Relaxed structures: Ba8Te4PS15

A second P atom was put on S sites at different distances from the first, in P-doped Ba2TeS4. All runs used one cell of 28 atoms, in which the atoms and the lattice relaxed.

Ba8Te4PS15 (Cm), spin-polarized, relaxed in HSE06:
{"group": "Cm", "cell": {"a": 14.488, "b": 13.385, "c": 9.566, "beta": 116.27}, "sites": [["Ba", "2a", 0.02, 0.5, 0.0731], ["Ba", "2a", 0.0253, 0, 0.0649], ["Ba", "2a", 0.4614, 0, 0.5704], ["Ba", "2a", 0.4627, 0.5, 0.5822], ["Ba", "4b", 0.225, 0.2396, 0.9303], ["Ba", "4b", 0.2825, 0.261, 0.4157], ["P", "2a", 0.1852, 0.5, 0.9127], ["S", "2a", 0.1699, 0, 0.8929], ["S", "2a", 0.2197, 0.5, 0.3899], ["S", "2a", 0.2262, 0, 0.3852], ["S", "4b", 0.0217, 0.2521, 0.6059], ["S", "4b", 0.0773, 0.2532, 0.102], ["S", "4b", 0.3385, 0.1302, 0.7427], ["S", "4b", 0.3547, 0.3683, 0.7654], ["S", "4b", 0.4039, 0.1208, 0.244], ["S", "4b", 0.4075, 0.3805, 0.2449], ["Te", "2a", 0.2198, 0, 0.642], ["Te", "2a", 0.2358, 0.5, 0.7038], ["Te", "4b", 0.0259, 0.2507, 0.3405]]}

Ba8Te4PS15 (Cm), spin-polarized, relaxed in PBEsol:
{"group": "Cm", "cell": {"a": 14.125, "b": 13.166, "c": 9.381, "beta": 116.2}, "sites": [["Ba", "2a", 0.0132, 0.5, 0.0668], ["Ba", "2a", 0.0207, 0, 0.0623], ["Ba", "2a", 0.4611, 0.5, 0.5787], ["Ba", "2a", 0.4639, 0, 0.5744], ["Ba", "4b", 0.2318, 0.2428, 0.9334], ["Ba", "4b", 0.2826, 0.2571, 0.4156], ["P", "2a", 0.1947, 0.5, 0.9326], ["S", "2a", 0.1769, 0, 0.9019], ["S", "2a", 0.2132, 0.5, 0.3874], ["S", "2a", 0.2242, 0, 0.3796], ["S", "4b", 0.0254, 0.2496, 0.6126], ["S", "4b", 0.0717, 0.2536, 0.0914], ["S", "4b", 0.3457, 0.1327, 0.7466], ["S", "4b", 0.3605, 0.3649, 0.7642], ["S", "4b", 0.3976, 0.1179, 0.2439], ["S", "4b", 0.3977, 0.383, 0.2364], ["Te", "2a", 0.2205, 0, 0.6502], ["Te", "2a", 0.2369, 0.5, 0.7081], ["Te", "4b", 0.0245, 0.2501, 0.3349]]}

Ba8Te4PS15 (Cm), spin-polarized, relaxed in r2SCAN:
{"group": "Cm", "cell": {"a": 14.445, "b": 13.416, "c": 9.572, "beta": 116.24}, "sites": [["Ba", "2a", 0.0167, 0.5, 0.0698], ["Ba", "2a", 0.0241, 0, 0.0645], ["Ba", "2a", 0.4622, 0, 0.5701], ["Ba", "2a", 0.4623, 0.5, 0.5812], ["Ba", "4b", 0.2277, 0.2412, 0.9314], ["Ba", "4b", 0.2827, 0.2594, 0.4169], ["P", "2a", 0.1857, 0.5, 0.9158], ["S", "2a", 0.1728, 0, 0.8967], ["S", "2a", 0.2171, 0.5, 0.3873], ["S", "2a", 0.2249, 0, 0.3837], ["S", "4b", 0.0238, 0.251, 0.6085], ["S", "4b", 0.0758, 0.2531, 0.0983], ["S", "4b", 0.3411, 0.1304, 0.7445], ["S", "4b", 0.3563, 0.3679, 0.7656], ["S", "4b", 0.4016, 0.1206, 0.2434], ["S", "4b", 0.4048, 0.3809, 0.2429], ["Te", "2a", 0.2208, 0, 0.6465], ["Te", "2a", 0.2358, 0.5, 0.7062], ["Te", "4b", 0.025, 0.2505, 0.3376]]}

Ba8Te4PS15 (Cm), spin-polarized, relaxed in r2SCAN+rVV10:
{"group": "Cm", "cell": {"a": 14.295, "b": 13.315, "c": 9.494, "beta": 116.29}, "sites": [["Ba", "2a", 0.0134, 0.5, 0.0663], ["Ba", "2a", 0.0225, 0, 0.0629], ["Ba", "2a", 0.462, 0.5, 0.5808], ["Ba", "2a", 0.4631, 0, 0.5722], ["Ba", "4b", 0.2304, 0.2422, 0.9335], ["Ba", "4b", 0.2827, 0.2583, 0.4161], ["P", "2a", 0.1883, 0.5, 0.9215], ["S", "2a", 0.1761, 0, 0.9004], ["S", "2a", 0.2146, 0.5, 0.3857], ["S", "2a", 0.2238, 0, 0.3814], ["S", "4b", 0.0256, 0.2505, 0.6112], ["S", "4b", 0.0728, 0.2531, 0.0941], ["S", "4b", 0.3426, 0.131, 0.7448], ["S", "4b", 0.3569, 0.3671, 0.7644], ["S", "4b", 0.4004, 0.12, 0.2443], ["S", "4b", 0.4034, 0.3816, 0.2421], ["Te", "2a", 0.22, 0, 0.6473], ["Te", "2a", 0.2351, 0.5, 0.7057], ["Te", "4b", 0.0257, 0.2505, 0.3374]]}

Ba4Te2PS7 (P1), close pair, relaxed in HSE06:
28
Lattice="4.2916 -0.069 8.4489 -7.3716 6.2897 -0.0242 -7.6976 -6.6278 0.2407" pbc="T T T"
Ba -5.469 1.532 0.699
Ba -5.873 -5.125 0.764
P -6.639 -1.572 0.806
S -9.785 2.408 0.816
S -6.053 4.676 0.883
S -3.194 -0.336 2.176
S -3.019 3.039 2.215
Te -4.833 -2.099 2.383
S -10.841 -0.031 2.426
Te -4.341 4.766 3.104
Ba -0.601 -1.751 3.316
S -7.434 1.467 3.356
S -7.623 -5.187 3.488
Ba -8.023 -1.985 3.903
Ba -2.564 1.335 5.076
Ba -10.078 1.369 5.229
S -2.991 4.722 5.212
Te -6.089 1.564 5.402
Te -6.122 -5.08 5.538
S -3.246 -1.871 5.906
S -7.466 -0.064 6.502
S -0.318 -0.814 6.614
S -7.733 -3.717 6.672
P -1.652 -2.314 7.232
Ba -4.763 4.882 7.739
S -4.397 -4.967 7.824
S -4.215 1.453 7.86
Ba -5.524 -2 8.175

Ba4Te2PS7 (P1), close pair, relaxed in PBEsol:
28
Lattice="4.2211 -0.0421 8.2448 -7.2774 6.1235 0.0087 -7.6168 -6.472 0.2382" pbc="T T T"
Ba -5.876 -4.997 0.736
Ba -5.322 1.45 0.71
P -6.573 -1.581 0.846
S -6.004 4.515 0.841
S -9.755 2.239 0.902
S -3.075 -0.321 2.143
S -2.902 2.962 2.157
S -10.713 0.093 2.299
Te -4.735 -2.095 2.416
Te -4.318 4.657 3.051
S -7.355 1.37 3.212
Ba -0.556 -1.723 3.329
S -7.592 -5.086 3.362
Ba -7.951 -1.916 3.805
Ba -2.515 1.346 4.948
Ba -9.961 1.341 5.071
S -2.928 4.648 5.179
Te -5.992 1.551 5.274
Te -6.041 -4.964 5.449
S -3.265 -1.777 5.719
S -7.435 -0.045 6.378
S -7.683 -3.57 6.546
S -0.32 -0.736 6.477
P -1.674 -2.261 7.049
S -4.426 -4.814 7.646
Ba -4.733 4.729 7.615
S -4.233 1.37 7.715
Ba -5.493 -1.855 8.01

Ba4Te2PS7 (P1), close pair, relaxed in r2SCAN:
28
Lattice="4.2973 -0.0636 8.4307 -7.3897 6.2845 -0.0159 -7.7211 -6.6275 0.2427" pbc="T T T"
Ba -5.462 1.512 0.705
Ba -5.908 -5.123 0.764
P -6.657 -1.605 0.828
S -9.827 2.357 0.83
S -6.091 4.659 0.866
S -3.173 -0.338 2.181
S -3.011 3.038 2.201
Te -4.836 -2.11 2.402
S -10.874 -0.01 2.408
Te -4.357 4.76 3.099
S -7.467 1.446 3.315
Ba -0.588 -1.752 3.356
S -7.657 -5.193 3.468
Ba -8.05 -1.974 3.897
Ba -2.566 1.352 5.056
Ba -10.107 1.372 5.204
S -2.996 4.727 5.23
Te -6.096 1.566 5.371
Te -6.133 -5.064 5.551
S -3.265 -1.853 5.88
S -7.499 -0.048 6.494
S -0.323 -0.797 6.626
S -7.767 -3.697 6.677
P -1.668 -2.309 7.21
S -4.436 -4.951 7.818
S -4.245 1.424 7.848
Ba -4.779 4.872 7.75
Ba -5.554 -1.951 8.169

Ba4Te2PS7 (P1), close pair, relaxed in r2SCAN+rVV10:
28
Lattice="4.2593 -0.0669 8.3362 -7.3408 6.2254 -0.0104 -7.67 -6.5648 0.2517" pbc="T T T"
Ba -5.391 1.481 0.685
Ba -5.87 -5.064 0.758
P -6.624 -1.594 0.842
S -6.036 4.604 0.832
S -9.79 2.336 0.864
S -3.143 -0.333 2.169
S -2.973 3 2.178
Te -4.803 -2.099 2.426
S -10.806 0.001 2.389
Te -4.348 4.704 3.074
Ba -0.583 -1.756 3.328
S -7.404 1.407 3.258
S -7.62 -5.158 3.414
Ba -8.014 -1.952 3.852
Ba -2.547 1.34 5.006
Ba -10.039 1.363 5.145
S -2.976 4.686 5.2
Te -6.048 1.564 5.314
Te -6.083 -5.029 5.49
S -3.273 -1.827 5.803
S -7.46 -0.041 6.435
S -7.719 -3.656 6.61
S -0.331 -0.78 6.555
P -1.677 -2.294 7.133
Ba -4.764 4.819 7.677
S -4.431 -4.9 7.754
S -4.237 1.397 7.792
Ba -5.531 -1.91 8.102

Ba4Te2PS7 (Cm), middle pair, relaxed in HSE06:
{"group": "Cm", "cell": {"a": 14.494, "b": 13.353, "c": 9.519, "beta": 114.95}, "sites": [["Ba", "2a", 0.0013, 0.5, 0.0498], ["Ba", "2a", 0.0336, 0, 0.0732], ["Ba", "2a", 0.4693, 0.5, 0.5875], ["Ba", "2a", 0.4716, 0, 0.5517], ["Ba", "4b", 0.2242, 0.2479, 0.9272], ["Ba", "4b", 0.2811, 0.2563, 0.4186], ["P", "2a", 0.1726, 0.5, 0.8813], ["P", "2a", 0.1768, 0.5, 0.4365], ["S", "2a", 0.1721, 0, 0.8916], ["S", "2a", 0.2321, 0, 0.3862], ["S", "4b", 0.0186, 0.2502, 0.6021], ["S", "4b", 0.0858, 0.2665, 0.1036], ["S", "4b", 0.3359, 0.1318, 0.7393], ["S", "4b", 0.3725, 0.3679, 0.7803], ["S", "4b", 0.3951, 0.1247, 0.2334], ["S", "4b", 0.4116, 0.3817, 0.2481], ["Te", "2a", 0.2206, 0, 0.641], ["Te", "2a", 0.2527, 0.5, 0.7125], ["Te", "4b", 0.0239, 0.2548, 0.3418]]}

Ba4Te2PS7 (Cm), middle pair, relaxed in PBEsol:
{"group": "Cm", "cell": {"a": 14.165, "b": 13.13, "c": 9.335, "beta": 115.03}, "sites": [["Ba", "2a", 0.0295, 0, 0.0708], ["Ba", "2a", 0.4688, 0.5, 0.583], ["Ba", "2a", 0.4703, 0, 0.558], ["Ba", "2a", 0.4956, 0, 0.0477], ["Ba", "4b", 0.2306, 0.2494, 0.9301], ["Ba", "4b", 0.2828, 0.255, 0.4187], ["P", "2a", 0.1692, 0.5, 0.4281], ["P", "2a", 0.1757, 0.5, 0.895], ["S", "2a", 0.1807, 0, 0.9032], ["S", "2a", 0.2295, 0, 0.3801], ["S", "4b", 0.0232, 0.2474, 0.6112], ["S", "4b", 0.0794, 0.265, 0.0947], ["S", "4b", 0.3434, 0.1343, 0.7423], ["S", "4b", 0.3755, 0.3647, 0.7757], ["S", "4b", 0.3887, 0.1213, 0.2334], ["S", "4b", 0.4057, 0.3829, 0.2428], ["Te", "2a", 0.2218, 0, 0.6477], ["Te", "2a", 0.2507, 0.5, 0.7126], ["Te", "4b", 0.0248, 0.257, 0.338]]}

Ba4Te2PS7 (Cm), middle pair, relaxed in r2SCAN:
{"group": "Cm", "cell": {"a": 14.45, "b": 13.398, "c": 9.512, "beta": 114.96}, "sites": [["Ba", "2a", 0.001, 0.5, 0.0506], ["Ba", "2a", 0.0318, 0, 0.0724], ["Ba", "2a", 0.4685, 0.5, 0.5851], ["Ba", "2a", 0.4706, 0, 0.5528], ["Ba", "4b", 0.227, 0.2485, 0.9281], ["Ba", "4b", 0.2816, 0.255, 0.4204], ["P", "2a", 0.1731, 0.5, 0.8838], ["P", "2a", 0.176, 0.5, 0.4347], ["S", "2a", 0.1751, 0, 0.8962], ["S", "2a", 0.2301, 0, 0.3842], ["S", "4b", 0.021, 0.2488, 0.6051], ["S", "4b", 0.0838, 0.2652, 0.1001], ["S", "4b", 0.3397, 0.1314, 0.7418], ["S", "4b", 0.3731, 0.3673, 0.7792], ["S", "4b", 0.3931, 0.1242, 0.2331], ["S", "4b", 0.4079, 0.3816, 0.2448], ["Te", "2a", 0.222, 0, 0.6459], ["Te", "2a", 0.2517, 0.5, 0.712], ["Te", "4b", 0.023, 0.2544, 0.3385]]}

Ba4Te2PS7 (Cm), middle pair, relaxed in r2SCAN+rVV10:
{"group": "Cm", "cell": {"a": 14.301, "b": 13.301, "c": 9.437, "beta": 115.0}, "sites": [["Ba", "2a", 0.0305, 0, 0.0712], ["Ba", "2a", 0.4679, 0.5, 0.5834], ["Ba", "2a", 0.4702, 0, 0.5556], ["Ba", "2a", 0.4999, 0, 0.0498], ["Ba", "4b", 0.2293, 0.2486, 0.9296], ["Ba", "4b", 0.2817, 0.2549, 0.4198], ["P", "2a", 0.1744, 0.5, 0.8886], ["P", "2a", 0.1747, 0.5, 0.4318], ["S", "2a", 0.1785, 0, 0.9003], ["S", "2a", 0.2285, 0, 0.3823], ["S", "4b", 0.023, 0.2481, 0.6079], ["S", "4b", 0.0805, 0.2638, 0.096], ["S", "4b", 0.3418, 0.1317, 0.742], ["S", "4b", 0.3736, 0.3664, 0.7782], ["S", "4b", 0.3919, 0.1233, 0.2338], ["S", "4b", 0.4059, 0.3818, 0.2435], ["Te", "2a", 0.2217, 0, 0.6472], ["Te", "2a", 0.2512, 0.5, 0.712], ["Te", "4b", 0.0236, 0.2545, 0.338]]}

Ba4Te2PS7 (P1), far pair, relaxed in HSE06:
28
Lattice="4.2896 0.1082 8.6654 -7.5888 6.6108 0.2082 -7.4106 -6.3892 -0.0382" pbc="T T T"
Ba -13.075 1.603 0.671
Ba -6.021 2.149 0.793
P -6.056 -1.375 0.998
S -6.681 5.116 1.01
S -2.839 -3.054 1.848
P -2.963 3.192 2.095
S -10.638 0.123 2.314
S -3.548 1.24 2.466
Te -4.702 -2.118 2.922
S -7.35 -4.86 3.348
Te -4.469 4.771 3.305
Ba -0.498 -1.558 3.46
S -7.488 1.848 3.539
Ba -8.092 -1.33 3.796
S -3.377 -1.377 4.95
Ba -10.124 1.96 5.182
Ba -2.534 1.677 5.305
Te -6.011 -4.888 5.386
S -3.363 4.928 5.503
Te -6.112 1.886 5.782
S -7.36 -3.231 6.462
S -7.511 0.18 6.613
S -7.353 3.722 6.587
S -3.905 -4.522 7.681
S -4.477 1.663 7.803
Ba -5.022 -1.578 7.861
Ba 2.49 -1.109 7.962
S -0.858 -0.44 8.053

Ba4Te2PS7 (P1), far pair, relaxed in PBEsol:
28
Lattice="4.2045 0.2412 8.5588 -7.3098 6.2781 0.247 -7.3135 -6.2665 -0.1129" pbc="T T T"
Ba -12.638 1.514 0.613
P -6.085 -1.407 0.719
Ba -5.723 1.874 0.815
S -6.257 4.854 1.034
S -2.86 -3.009 1.816
P -2.805 2.891 2.034
S -10.293 -0.099 2.064
S -3.245 0.962 2.631
Te -4.696 -1.83 2.755
Te -4.421 4.545 3.145
S -7.195 -4.62 3.269
Ba -0.623 -1.319 3.366
S -7.217 1.727 3.443
Ba -7.925 -1.465 3.747
S -3.321 -1.299 4.983
Ba -9.82 1.83 5.092
Te -5.823 -4.751 5.377
S -3.226 4.776 5.427
Ba -2.392 1.616 5.48
Te -5.924 1.79 5.669
S -7.229 -3.129 6.469
S -7.379 0.118 6.538
S -7.195 3.659 6.462
S -3.93 -4.443 7.569
S -0.804 -0.365 7.711
Ba -4.916 -1.465 7.787
S -4.377 1.765 7.886
Ba -4.853 5.097 8.044

Ba4Te2PS7 (P1), far pair, relaxed in r2SCAN:
28
Lattice="4.2801 0.1339 8.6632 -7.5259 6.5247 0.2059 -7.4316 -6.4006 -0.0385" pbc="T T T"
Ba -12.984 1.554 0.654
Ba -5.94 2.083 0.791
P -6.13 -1.417 0.925
S -6.577 5.058 1.004
S -2.871 -3.053 1.836
P -2.894 3.079 2.062
S -10.569 0 2.244
S -3.412 1.112 2.454
Te -4.75 -2.087 2.884
Te -4.439 4.687 3.247
S -7.353 -4.823 3.37
Ba -0.549 -1.484 3.446
S -7.43 1.78 3.51
Ba -8.077 -1.443 3.828
S -3.398 -1.384 5.005
Ba -10.082 1.893 5.168
Te -5.996 -4.899 5.439
Ba -2.52 1.644 5.371
S -3.323 4.9 5.502
Te -6.096 1.84 5.763
S -7.379 -3.269 6.547
S -7.501 0.132 6.62
S -7.359 3.685 6.557
S -3.935 -4.535 7.699
Ba -5.016 -1.553 7.906
S -4.476 1.734 7.876
S -0.91 -0.47 7.98
Ba -5.045 5.371 8.15

Ba4Te2PS7 (P1), far pair, relaxed in r2SCAN+rVV10:
28
Lattice="4.2519 0.1392 8.5574 -7.4364 6.4415 0.1889 -7.3755 -6.3557 -0.0462" pbc="T T T"
Ba -12.823 1.545 0.626
Ba -5.848 2.028 0.748
P -6.111 -1.426 0.888
S -6.446 4.993 0.962
S -2.854 -3.066 1.825
P -2.83 2.994 2.008
S -10.46 -0.055 2.177
S -3.303 1.011 2.374
Te -4.717 -2.053 2.867
Te -4.417 4.6 3.184
S -7.269 -4.773 3.289
Ba -0.559 -1.441 3.401
S -7.333 1.744 3.428
Ba -8.002 -1.468 3.759
S -3.372 -1.362 4.972
Ba -9.96 1.843 5.091
Ba -2.486 1.647 5.297
Te -5.92 -4.879 5.369
S -3.283 4.851 5.445
Te -6.011 1.803 5.667
S -7.305 -3.245 6.465
S -7.432 0.107 6.527
S -7.279 3.649 6.461
S -3.918 -4.494 7.631
Ba -4.969 -1.518 7.83
S -0.936 -0.492 7.813
S -4.439 1.743 7.818
Ba 2.443 -1.136 7.88
